Relaxed structures: HfSn2GeO8

Films of HfSn2GeO8 were cut with (001) or (010) faces. Each has the bulk's composition, and bare surfaces. Indices refer to the conventional cell of the ordered crystal (Immm). The in-plane lattice was held at the bulk's, and all atoms relaxed.

The (001) surface of HfSn2GeO8 (Immm), 10.0 Å film, relaxed in r2SCAN (VASP):
36
Lattice="6.629 0 0 0 6.2649 0 0 0 22.3791" pbc="T T F"
O 3.315 3.132 6.463
O 3.315 0 6.602
Sn 3.315 1.618 7.726
Sn 3.315 4.646 7.726
O 1.184 1.701 7.77
O 5.445 1.701 7.77
O 1.184 4.564 7.77
O 5.445 4.564 7.77
Hf 0 0 7.902
Ge 0 3.132 8.046
O 3.315 3.132 9.166
O 3.315 0 9.269
O 0 0 9.837
O 0 3.132 9.874
Ge 3.315 0 11.19
Sn 0 1.547 11.19
O 2.029 1.479 11.19
O 4.6 1.479 11.19
Hf 3.315 3.132 11.19
Sn 0 4.718 11.19
O 2.029 4.786 11.19
O 4.6 4.786 11.19
O 0 0 12.542
O 0 3.132 12.505
O 3.315 0 13.11
O 3.315 3.132 13.213
Ge 0 3.132 14.333
Hf 0 0 14.477
O 1.184 1.701 14.61
O 5.445 1.701 14.61
O 1.184 4.564 14.61
O 5.445 4.564 14.61
Sn 3.315 1.618 14.653
Sn 3.315 4.646 14.653
O 3.315 0 15.778
O 3.315 3.132 15.917

The (001) surface of HfSn2GeO8 (Immm), 10.0 Å film, relaxed in PBEsol (VASP):
36
Lattice="6.6342 0 0 0 6.2756 0 0 0 22.3791" pbc="T T F"
O 3.317 3.138 6.45
O 3.317 0 6.59
Sn 3.317 1.622 7.722
Sn 3.317 4.653 7.722
O 1.182 1.699 7.756
O 5.452 1.699 7.756
O 1.182 4.576 7.756
O 5.452 4.576 7.756
Hf 0 0 7.902
Ge 0 3.138 8.036
O 3.317 3.138 9.165
O 3.317 0 9.264
O 0 0 9.835
O 0 3.138 9.87
Ge 3.317 0 11.19
O 2.033 1.488 11.19
O 4.601 1.488 11.19
Sn 0 1.551 11.19
Hf 3.317 3.138 11.19
Sn 0 4.724 11.19
O 2.033 4.787 11.19
O 4.601 4.787 11.19
O 0 0 12.544
O 0 3.138 12.509
O 3.317 0 13.115
O 3.317 3.138 13.214
Ge 0 3.138 14.343
Hf 0 0 14.477
O 1.182 1.699 14.623
O 5.452 1.699 14.623
O 1.182 4.576 14.623
O 5.452 4.576 14.623
Sn 3.317 1.622 14.657
Sn 3.317 4.653 14.657
O 3.317 0 15.789
O 3.317 3.138 15.929

The (010) surface of HfSn2GeO8 (Immm), 10.0 Å film, relaxed in r2SCAN (VASP):
36
Lattice="6.2649 0.0001 0 -0.0001 6.6705 0 0 0 22.1102" pbc="T T F"
O 1.415 0 6.523
O 4.85 0 6.523
O 3.132 2.089 7.446
O 3.132 4.582 7.446
Hf 3.132 0 7.492
Ge 0 0 7.649
O 0 2.046 7.65
O 0 4.624 7.65
Sn 1.572 3.335 7.817
Sn 4.693 3.335 7.817
O 1.491 0 8.994
O 4.773 0 8.994
O 1.691 3.335 9.812
O 4.574 3.335 9.812
Sn 1.562 0 11.055
Sn 4.703 0 11.055
O 0 1.34 11.055
O 3.132 1.4 11.055
Hf 0 3.335 11.055
Ge 3.132 3.335 11.055
O 0 5.331 11.055
O 3.132 5.271 11.055
O 1.691 3.335 12.298
O 4.574 3.335 12.298
O 1.491 0 13.116
O 4.773 0 13.116
Sn 1.572 3.335 14.293
Sn 4.693 3.335 14.293
Ge 0 0 14.462
O 0 2.046 14.46
O 0 4.624 14.46
Hf 3.132 0 14.618
O 3.132 2.089 14.664
O 3.132 4.582 14.664
O 1.415 0 15.588
O 4.85 0 15.588

The (010) surface of HfSn2GeO8 (Immm), 10.0 Å film, relaxed in PBEsol (VASP):
36
Lattice="6.2756 0.0001 0 -0.0001 6.6823 0 0 0 22.1102" pbc="T T F"
O 1.421 0 6.523
O 4.855 0 6.523
O 3.138 2.09 7.429
O 3.138 4.593 7.429
Hf 3.138 0 7.5
Ge 0 0 7.644
O 0 2.049 7.636
O 0 4.633 7.636
Sn 1.575 3.341 7.815
Sn 4.7 3.341 7.815
O 1.504 0 8.991
O 4.772 0 8.991
O 1.688 3.341 9.814
O 4.588 3.341 9.814
Sn 1.564 0 11.055
Sn 4.712 0 11.055
O 0 1.344 11.055
O 3.138 1.404 11.055
Hf 0 3.341 11.055
Ge 3.138 3.341 11.055
O 0 5.338 11.055
O 3.138 5.279 11.055
O 1.688 3.341 12.296
O 4.588 3.341 12.296
O 1.504 0 13.119
O 4.772 0 13.119
Sn 1.575 3.341 14.296
Sn 4.7 3.341 14.296
Ge 0 0 14.467
O 0 2.049 14.474
O 0 4.633 14.474
Hf 3.138 0 14.61
O 3.138 2.09 14.681
O 3.138 4.593 14.681
O 1.421 0 15.588
O 4.855 0 15.588
